Relaxed structures: AgAlS2

In AgAlS2, one Ag atom in 9 was replaced by Zn, Cd or Pb. All runs used one cell of 36 atoms, in which the atoms and the lattice relaxed.

AgAlS2 (P3m1), relaxed in BLYP (our DFT code):
{"group": "P3m1", "cell": {"a": 3.613, "c": 7.011}, "sites": [["Ag", "1a", 0, 0, 0.9961], ["Al", "1c", "2/3", "1/3", 0.4641], ["S", "1a", 0, 0, 0.6414], ["S", "1b", "1/3", "2/3", 0.2634]]}

AgAlS2 (P3m1), relaxed in r2SCAN+rVV10+SOC (our DFT code):
{"group": "P3m1", "cell": {"a": 3.501, "c": 6.83}, "sites": [["Ag", "1a", 0, 0, 0.0018], ["Al", "1c", "2/3", "1/3", 0.5367], ["S", "1a", 0, 0, 0.3549], ["S", "1b", "1/3", "2/3", 0.7415]]}

Zn substituting for Ag in AgAlS2 (P3m1), 1 in 9, relaxed in r2SCAN (our DFT code):
{"group": "R3m", "cell": {"a": 10.615, "c": 20.285}, "sites": [["Ag", "3a", 0, 0, 0.3321], ["Ag", "3a", 0, 0, 0.6666], ["Ag", "18c", 0.0303, 0.3547, 0.3324], ["Al", "9b", 0.2196, 0.1098, 0.1517], ["Al", "9b", 0.2202, 0.1101, 0.486], ["Al", "9b", 0.2212, 0.4423, 0.4924], ["S", "3a", 0, 0, 0.2124], ["S", "3a", 0, 0, 0.5471], ["S", "3a", 0, 0, 0.8926], ["S", "9b", 0.1087, 0.2173, 0.7573], ["S", "9b", 0.1091, 0.2183, 0.0787], ["S", "9b", 0.1106, 0.5553, 0.0858], ["S", "18c", 0.002, 0.3379, 0.8807], ["Zn", "3a", 0, 0, 0.0093]]}

Zn substituting for Ag in AgAlS2 (P3m1), 1 in 9, relaxed in PBEsol (VASP):
{"group": "R3m", "cell": {"a": 10.551, "c": 20.021}, "sites": [["Ag", "3a", 0, 0, 0.3338], ["Ag", "3a", 0, 0, 0.6664], ["Ag", "18c", 0.0372, 0.3676, 0.3327], ["Al", "9b", 0.2179, 0.109, 0.1519], ["Al", "9b", 0.2202, 0.4403, 0.4935], ["Al", "9b", 0.2208, 0.1104, 0.4844], ["S", "3a", 0, 0, 0.2145], ["S", "3a", 0, 0, 0.5462], ["S", "3a", 0, 0, 0.893], ["S", "9b", 0.1083, 0.2167, 0.7579], ["S", "9b", 0.1091, 0.5545, 0.0831], ["S", "9b", 0.1096, 0.2192, 0.0776], ["S", "18c", 0.0023, 0.3391, 0.8818], ["Zn", "3a", 0, 0, 0.009]]}

Zn substituting for Ag in AgAlS2 (P3m1), 1 in 9, relaxed in r2SCAN+rVV10+SOC (our DFT code):
{"group": "R3m", "cell": {"a": 10.566, "c": 20.221}, "sites": [["Ag", "3a", 0, 0, 0.3321], ["Ag", "3a", 0, 0, 0.6666], ["Ag", "18c", 0.0304, 0.3551, 0.3325], ["Al", "9b", 0.2196, 0.1098, 0.1516], ["Al", "9b", 0.2204, 0.1102, 0.4859], ["Al", "9b", 0.2211, 0.4423, 0.4925], ["S", "3a", 0, 0, 0.2126], ["S", "3a", 0, 0, 0.5473], ["S", "3a", 0, 0, 0.8928], ["S", "9b", 0.1086, 0.2172, 0.7572], ["S", "9b", 0.1094, 0.2188, 0.0783], ["S", "9b", 0.1105, 0.5553, 0.0855], ["S", "18c", 0.0023, 0.3381, 0.881], ["Zn", "3a", 0, 0, 0.009]]}

Zn substituting for Ag in AgAlS2 (P3m1), 1 in 9, relaxed in HSE06 (our DFT code):
{"group": "R3m", "cell": {"a": 10.616, "c": 20.329}, "sites": [["Ag", "3a", 0, 0, 0.3316], ["Ag", "3a", 0, 0, 0.6675], ["Ag", "18c", 0.0165, 0.3363, 0.3328], ["Al", "9b", 0.2204, 0.1102, 0.4877], ["Al", "9b", 0.2216, 0.1108, 0.1517], ["Al", "9b", 0.2222, 0.4444, 0.4905], ["S", "3a", 0, 0, 0.2114], ["S", "3a", 0, 0, 0.5482], ["S", "3a", 0, 0, 0.8903], ["S", "9b", 0.1091, 0.2182, 0.7556], ["S", "9b", 0.1094, 0.2189, 0.0801], ["S", "9b", 0.111, 0.222, 0.4205], ["S", "18c", 0.0011, 0.3314, 0.2137], ["Zn", "3a", 0, 0, 0.0087]]}

Cd substituting for Ag in AgAlS2 (P3m1), 1 in 9, relaxed in r2SCAN (our DFT code):
{"group": "R3m", "cell": {"a": 10.587, "c": 20.63}, "sites": [["Ag", "3a", 0, 0, 0.3308], ["Ag", "3a", 0, 0, 0.6676], ["Ag", "18c", 0.0051, 0.3126, 0.3321], ["Al", "9b", 0.2212, 0.4425, 0.8196], ["Al", "9b", 0.2214, 0.1107, 0.8193], ["Al", "9b", 0.2219, 0.4437, 0.1578], ["Cd", "3a", 0, 0, 0.0019], ["S", "3a", 0, 0, 0.2121], ["S", "3a", 0, 0, 0.5501], ["S", "3a", 0, 0, 0.8791], ["S", "9b", 0.1072, 0.5536, 0.7527], ["S", "9b", 0.1103, 0.2206, 0.4225], ["S", "9b", 0.1106, 0.5553, 0.4187], ["S", "18c", 0.0012, 0.3321, 0.8816]]}

Cd substituting for Ag in AgAlS2 (P3m1), 1 in 9, relaxed in PBEsol (VASP):
{"group": "R3m", "cell": {"a": 10.549, "c": 20.223}, "sites": [["Ag", "3a", 0, 0, 0.3324], ["Ag", "3a", 0, 0, 0.6681], ["Ag", "18c", 0, 0.3525, 0.0001], ["Al", "9b", 0.221, 0.442, 0.4875], ["Al", "9b", 0.2218, 0.1109, 0.1527], ["Al", "9b", 0.2221, 0.1111, 0.4897], ["Cd", "3a", 0, 0, 0.0028], ["S", "3a", 0, 0, 0.2136], ["S", "3a", 0, 0, 0.5501], ["S", "3a", 0, 0, 0.8815], ["S", "9b", 0.1076, 0.5538, 0.749], ["S", "9b", 0.11, 0.22, 0.42], ["S", "9b", 0.1108, 0.2216, 0.752], ["S", "18c", 0.0017, 0.3338, 0.8822]]}

Cd substituting for Ag in AgAlS2 (P3m1), 1 in 9, relaxed in BLYP (our DFT code):
{"group": "R3m", "cell": {"a": 10.887, "c": 21.208}, "sites": [["Ag", "3a", 0, 0, 0.3273], ["Ag", "3a", 0, 0, 0.6672], ["Ag", "18c", 0.0036, 0.2966, 0.33], ["Al", "9b", 0.2181, 0.109, 0.8199], ["Al", "9b", 0.2204, 0.4408, 0.8185], ["Al", "9b", 0.2211, 0.4422, 0.1592], ["Cd", "3a", 0, 0, 0.0033], ["S", "3a", 0, 0, 0.2084], ["S", "3a", 0, 0, 0.5494], ["S", "3a", 0, 0, 0.8806], ["S", "9b", 0.1061, 0.5531, 0.7537], ["S", "9b", 0.1099, 0.2198, 0.7551], ["S", "9b", 0.1105, 0.5552, 0.0915], ["S", "18c", 0.0004, 0.3356, 0.5474]]}

Cd substituting for Ag in AgAlS2 (P3m1), 1 in 9, relaxed in r2SCAN+rVV10+SOC (our DFT code):
{"group": "R3m", "cell": {"a": 10.543, "c": 20.535}, "sites": [["Ag", "3a", 0, 0, 0.331], ["Ag", "3a", 0, 0, 0.6676], ["Ag", "18c", 0.007, 0.3151, 0.3322], ["Al", "9b", 0.2214, 0.4428, 0.8195], ["Al", "9b", 0.2218, 0.1109, 0.8194], ["Al", "9b", 0.222, 0.4439, 0.1577], ["Cd", "3a", 0, 0, 0.0019], ["S", "3a", 0, 0, 0.2124], ["S", "3a", 0, 0, 0.5504], ["S", "3a", 0, 0, 0.8797], ["S", "9b", 0.1075, 0.5537, 0.7519], ["S", "9b", 0.1101, 0.2202, 0.4223], ["S", "9b", 0.1106, 0.5553, 0.4184], ["S", "18c", 0.0011, 0.3357, 0.5485]]}

Pb substituting for Ag in AgAlS2 (P3m1), 1 in 9, relaxed in r2SCAN (our DFT code):
{"group": "R3m", "cell": {"a": 10.579, "c": 20.986}, "sites": [["Ag", "3a", 0, 0, 0.334], ["Ag", "3a", 0, 0, 0.6681], ["Ag", "18c", 0.0361, 0.3642, 0.6644], ["Al", "9b", 0.2176, 0.1088, 0.4902], ["Al", "9b", 0.2186, 0.4373, 0.4813], ["Al", "9b", 0.2213, 0.4427, 0.8255], ["Pb", "3a", 0, 0, 0.9899], ["S", "3a", 0, 0, 0.2177], ["S", "3a", 0, 0, 0.5517], ["S", "3a", 0, 0, 0.8644], ["S", "9b", 0.1044, 0.5522, 0.4171], ["S", "9b", 0.1046, 0.5523, 0.7616], ["S", "9b", 0.109, 0.2179, 0.4211], ["S", "18c", 0.0044, 0.3359, 0.5487]]}

Pb substituting for Ag in AgAlS2 (P3m1), 1 in 9, relaxed in PBEsol (VASP):
{"group": "R3m", "cell": {"a": 10.525, "c": 20.659}, "sites": [["Ag", "3a", 0, 0, 0.3346], ["Ag", "3a", 0, 0, 0.6703], ["Ag", "18c", 0.0389, 0.3705, 0.665], ["Al", "9b", 0.216, 0.108, 0.4906], ["Al", "9b", 0.2183, 0.4366, 0.4803], ["Al", "9b", 0.2208, 0.4416, 0.8259], ["Pb", "3a", 0, 0, 0.9903], ["S", "3a", 0, 0, 0.2185], ["S", "3a", 0, 0, 0.5538], ["S", "3a", 0, 0, 0.8634], ["S", "9b", 0.1031, 0.5516, 0.4148], ["S", "9b", 0.1035, 0.5518, 0.7612], ["S", "9b", 0.1083, 0.2166, 0.4194], ["S", "18c", 0.0053, 0.336, 0.5496]]}

Pb substituting for Ag in AgAlS2 (P3m1), 1 in 9, relaxed in BLYP (our DFT code):
{"group": "R3m", "cell": {"a": 10.878, "c": 21.527}, "sites": [["Ag", "3a", 0, 0, 0.334], ["Ag", "3a", 0, 0, 0.6672], ["Ag", "18c", 0.0407, 0.3613, 0.6628], ["Al", "9b", 0.217, 0.1085, 0.4899], ["Al", "9b", 0.2185, 0.437, 0.482], ["Al", "9b", 0.2219, 0.4439, 0.826], ["Pb", "3a", 0, 0, 0.9911], ["S", "3a", 0, 0, 0.2175], ["S", "3a", 0, 0, 0.551], ["S", "3a", 0, 0, 0.8638], ["S", "9b", 0.1041, 0.552, 0.4183], ["S", "9b", 0.1056, 0.5528, 0.7627], ["S", "9b", 0.1085, 0.2169, 0.4239], ["S", "18c", 0.0038, 0.3362, 0.5475]]}

Pb substituting for Ag in AgAlS2 (P3m1), 1 in 9, relaxed in r2SCAN+rVV10+SOC (our DFT code):
{"group": "R3m", "cell": {"a": 10.528, "c": 20.896}, "sites": [["Ag", "3a", 0, 0, 0.3338], ["Ag", "3a", 0, 0, 0.6681], ["Ag", "18c", 0.001, 0.3035, 0.9984], ["Al", "9b", 0.2184, 0.1092, 0.4907], ["Al", "9b", 0.2187, 0.4374, 0.4807], ["Al", "9b", 0.2211, 0.4423, 0.8254], ["Pb", "3a", 0, 0, 0.989], ["S", "3a", 0, 0, 0.2179], ["S", "3a", 0, 0, 0.5518], ["S", "3a", 0, 0, 0.8635], ["S", "9b", 0.1034, 0.5517, 0.416], ["S", "9b", 0.1044, 0.5522, 0.7618], ["S", "9b", 0.109, 0.218, 0.4205], ["S", "18c", 0.005, 0.3363, 0.5491]]}
